Relaxed structures: In2TiF6

Films of In2TiF6 with (010) faces were cut to different thicknesses. Each has the bulk's composition, and bare surfaces. Indices refer to the conventional cell of the ordered crystal (C2/m). The in-plane lattice was held at the bulk's, and all atoms relaxed.

In2TiF6 (C2/m), relaxed in PBEsol:
{"group": "C2/m", "cell": {"a": 6.669, "b": 7.508, "c": 6.749, "beta": 112.24}, "sites": [["F", "4i", 0.21, 0.5, 0.9882], ["F", "8j", 0.0723, 0.1732, 0.2138], ["In", "4i", 0.1427, 0.5, 0.3275], ["Ti", "2a", 0, 0, 0]]}

In2TiF6 (C2/m), relaxed in r2SCAN (doubtful: it relaxed to a cell whose proportions differ from the given one's by over 8%):
{"group": "C2/m", "cell": {"a": 6.525, "b": 7.426, "c": 7.287, "beta": 113.38}, "sites": [["F", "4i", 0.2054, 0.5, 0.9944], ["F", "8j", 0.0829, 0.1756, 0.1986], ["In", "4i", 0.1459, 0.5, 0.3117], ["Ti", "2a", 0, 0, 0]]}

The (010) surface of In2TiF6 (C2/m), 3.8 Å film, relaxed in PBEsol:
9
Lattice="6.7499 0.0003 0 -2.5241 6.1727 0 0 0 15.6008" pbc="T T F"
F 4.125 3.001 6.53
F 0.101 3.172 6.53
F 5.767 1.191 7.8
In 1.564 1.4 7.8
Ti -1.262 3.086 7.8
In 2.661 4.773 7.8
F -1.541 4.982 7.8
F 4.125 3.001 9.07
F 0.101 3.172 9.07

The (010) surface of In2TiF6 (C2/m), 3.8 Å film, relaxed in r2SCAN:
9
Lattice="7.2881 0.0761 0 -2.656 5.9607 0 0 0 15.6008" pbc="T T F"
F 4.608 2.93 6.53
F 0.024 3.107 6.53
F 6.341 1.17 7.8
In 1.547 1.42 7.8
Ti -1.328 2.98 7.8
In 3.085 4.617 7.8
F -1.709 4.867 7.8
F 4.608 2.93 9.071
F 0.024 3.107 9.071

The (010) surface of In2TiF6 (C2/m), 7.5 Å film, relaxed in PBEsol:
18
Lattice="6.7499 0.0003 0 -2.5241 6.1727 0 0 0 19.3552" pbc="T T F"
F 4.213 2.645 6.559
F 0.013 3.528 6.559
Ti -1.262 3.086 7.741
F 6.134 1.283 7.82
F -1.908 4.89 7.82
In 1.817 0.905 7.958
In 2.408 5.268 7.958
F 4.224 2.65 9.148
F 0.002 3.523 9.148
F 1.264 0.437 10.207
F 2.962 5.736 10.207
In 3.67 2.181 11.397
In 0.555 3.992 11.397
F -0.646 1.804 11.535
F 4.872 4.369 11.535
Ti 0 0 11.614
F 1.275 0.442 12.796
F 2.951 5.731 12.796

The (010) surface of In2TiF6 (C2/m), 7.5 Å film, relaxed in r2SCAN:
18
Lattice="7.2881 0.0761 0 -2.656 5.9607 0 0 0 19.3552" pbc="T T F"
F 4.72 2.532 6.587
F -0.088 3.504 6.587
Ti -1.328 2.98 7.764
F 6.711 1.294 7.856
F -2.079 4.743 7.856
In 1.848 0.883 7.971
In 2.784 5.154 7.971
F 4.734 2.544 9.18
F -0.102 3.493 9.18
F 1.226 0.512 10.175
F 3.406 5.524 10.175
In 4.112 2.174 11.385
In 0.52 3.863 11.385
F -0.75 1.763 11.5
F 5.383 4.274 11.5
Ti 0 0 11.591
F 1.241 0.524 12.769
F 3.392 5.513 12.769

The (010) surface of In2TiF6 (C2/m), 11.3 Å film, relaxed in PBEsol:
27
Lattice="6.7499 0.0003 0 -2.5241 6.1727 0 0 0 23.1096" pbc="T T F"
F 4.175 2.753 6.586
F 0.05 3.42 6.586
F 6.009 1.237 7.837
Ti -1.262 3.086 7.786
F -1.783 4.936 7.837
In 1.743 1.092 7.913
In 2.483 5.081 7.913
F 4.187 2.784 9.163
F 0.039 3.389 9.163
F 1.245 0.5 10.252
F 2.981 5.673 10.252
Ti 0 0 11.555
F -0.703 1.758 11.555
In 3.625 2.276 11.555
In 0.6 3.897 11.555
F 4.929 4.415 11.555
F 1.245 0.5 12.857
F 2.981 5.673 12.857
F 4.187 2.784 13.947
F 0.039 3.389 13.947
In 1.743 1.092 15.196
In 2.483 5.081 15.196
F 6.009 1.237 15.273
Ti -1.262 3.086 15.323
F -1.783 4.936 15.273
F 4.175 2.753 16.523
F 0.05 3.42 16.523

The (010) surface of In2TiF6 (C2/m), 11.3 Å film, relaxed in r2SCAN:
27
Lattice="7.2881 0.0761 0 -2.656 5.9607 0 0 0 23.1096" pbc="T T F"
F 4.684 2.622 6.647
F -0.052 3.415 6.647
Ti -1.328 2.98 7.844
In 1.781 1.031 7.946
F 6.614 1.243 7.901
F -1.982 4.794 7.901
In 2.852 5.005 7.946
F 4.701 2.663 9.229
F -0.069 3.373 9.229
F 1.216 0.557 10.248
F 3.416 5.48 10.248
Ti 0 0 11.555
F 6.506 1.796 11.555
In 4.056 2.202 11.555
In 0.576 3.835 11.555
F -1.874 4.241 11.555
F 1.216 0.557 12.862
F 3.416 5.48 12.862
F 4.701 2.663 13.88
F -0.069 3.373 13.88
In 1.781 1.031 15.163
F 6.614 1.243 15.208
F -1.982 4.794 15.208
In 2.852 5.005 15.163
Ti -1.328 2.98 15.265
F 4.684 2.622 16.462
F -0.052 3.415 16.462

The (010) surface of In2TiF6 (C2/m), 15.0 Å film, relaxed in PBEsol:
36
Lattice="6.7499 0.0003 0 -2.5241 6.1727 0 0 0 26.8641" pbc="T T F"
F 4.196 2.689 6.563
F 0.029 3.484 6.563
F 6.081 1.258 7.819
Ti -1.262 3.086 7.756
F -1.855 4.915 7.819
In 1.789 0.989 7.928
In 2.437 5.184 7.928
F 4.208 2.715 9.144
F 0.018 3.458 9.144
F 1.252 0.471 10.236
F 2.974 5.702 10.236
F -0.668 1.779 11.548
In 3.633 2.232 11.473
In 0.593 3.941 11.473
F 4.894 4.394 11.548
Ti 0 0 11.577
F 1.259 0.457 12.841
F 2.966 5.716 12.841
F 4.228 2.629 14.023
F -0.003 3.544 14.023
F 6.156 1.307 15.316
Ti -1.262 3.086 15.287
F -1.93 4.866 15.316
In 1.855 0.854 15.391
In 2.371 5.319 15.391
F 4.236 2.616 16.628
F -0.01 3.557 16.628
F 1.28 0.372 17.72
F 2.946 5.801 17.72
In 3.699 2.098 18.936
In 0.527 4.075 18.936
F -0.593 1.829 19.045
F 4.819 4.344 19.045
Ti 0 0 19.109
F 1.292 0.398 20.301
F 2.934 5.775 20.301

The (010) surface of In2TiF6 (C2/m), 15.0 Å film, relaxed in r2SCAN:
36
Lattice="7.2881 0.0761 0 -2.656 5.9607 0 0 0 26.8641" pbc="T T F"
F 4.703 2.571 6.629
F -0.071 3.466 6.629
Ti -1.328 2.98 7.817
F 6.668 1.267 7.892
F -2.036 4.769 7.892
In 1.817 0.951 7.982
In 2.815 5.086 7.982
F 4.722 2.603 9.215
F -0.09 3.434 9.215
F 1.22 0.531 10.248
F 3.412 5.506 10.248
In 4.067 2.183 11.483
In 0.565 3.853 11.483
Ti 0 0 11.599
F -0.754 1.744 11.566
F 5.386 4.293 11.566
F 1.227 0.521 12.861
F 3.405 5.515 12.861
F 4.733 2.535 14.003
F -0.101 3.502 14.003
F 6.714 1.313 15.298
Ti -1.328 2.98 15.265
F -2.082 4.724 15.298
In 1.893 0.873 15.381
In 2.739 5.164 15.381
F 4.74 2.526 16.616
F -0.108 3.511 16.616
F 1.238 0.454 17.649
F 3.394 5.583 17.649
In 4.143 2.106 18.882
In 0.489 3.931 18.882
Ti 0 0 19.047
F -0.708 1.789 18.972
F 5.34 4.248 18.972
F 1.257 0.486 20.235
F 3.375 5.551 20.235
